BaIn2Se4 (I422)

This crystal was derived from BaIn2Te4 (I422) by replacing Te by Se.

Our DFT code relaxed the cell in HSE06, with our DFT code's soft PAW datasets, plane waves to 420 eV, Gaussian smearing of 0.02 eV, and energies, forces and stresses corrected to twice the k-points along each axis by r2SCAN's change. A copy was also relaxed with r2SCAN (our DFT code), r2SCAN+SOC (our DFT code) and the machine-learned potential MACE-MPA-0.

Computing times, on virtual CPUs of a shared AMD EPYC server
Method | k-points | One run
HSE06 (our DFT code) | 4×4×4 | 82 s on 2 CPUs
r2SCAN (our DFT code) | 5×5×5 | 52 s on 1 CPU
r2SCAN+SOC (our DFT code) | 5×5×5 | 93 s on 1 CPU
DD-PBE0 (VASP) | 3×3×3 | not given
MACE-MPA-0 | n/a | under 1 s on 1 CPU
One run is the wall time to compute the 7-atom cell from scratch, at fixed geometry with those k-points, plus any analysis of its bands, orbitals and charges, which differs between methods. One run of DD-PBE0 (VASP) leaves out the run for its permittivity. Semilocal runs correct the energies, forces and stresses of HSE06 (our DFT code) for a coarse k-mesh, and a single run's time leaves them out.

Property | Method and value
Band gap (eV) | HSE06 gives 2.87, r2SCAN gives 2.42, r2SCAN+SOC gives 2.29
Formation energy (eV/atom) | HSE06 gives −1.178, r2SCAN gives −1.237, r2SCAN+SOC gives −1.237, MACE-MPA-0 gives −1.023
Volume per atom (Å³) | HSE06 gives 31.95, r2SCAN gives 31.86, r2SCAN+SOC gives 31.86, MACE-MPA-0 gives 32.85
Bulk modulus (GPa) | MACE-MPA-0 gives 22
Harmonic-mean hole mass (m_e) | r2SCAN gives 0.95, r2SCAN+SOC gives 0.70
Shear modulus (GPa) | MACE-MPA-0 gives 12
Debye temperature from elasticity (K) | MACE-MPA-0 gives 162

In HSE06 the gap is nearly direct.

At 0 K, HSE06 finds no imaginary vibration at the zone centre.

{"space_group": "I422 (No. 97)", "abc_angstrom": [8.146, 8.146, 6.74], "angles": [90, 90, 90], "sites": [["In", "4c", 0, 0.5, 0], ["Se", "8j", 0.1724, 0.3276, 0.25], ["Ba", "2a", 0, 0, 0]]}